Relaxed structures: InGaCuO4

In InGaCuO4, a fraction x of the In atoms was replaced by Al. Every composition used one cell of 14 atoms with 2 of these sites, and the atoms and the lattice relaxed.

AlGaCuO4 (Cm), relaxed in PBE (VASP):
{"group": "Cm", "cell": {"a": 5.398, "b": 3.115, "c": 9.052, "beta": 101.49}, "sites": [["Al", "2a", 0.4984, 0.5, 0.9953], ["Cu", "2a", 0.2759, 0.5, 0.3284], ["Ga", "2a", 0.2203, 0, 0.6605], ["O", "2a", 0.1352, 0, 0.4062], ["O", "2a", 0.1968, 0.5, 0.0904], ["O", "2a", 0.2939, 0, 0.8816], ["O", "2a", 0.3794, 0.5, 0.6375]]}
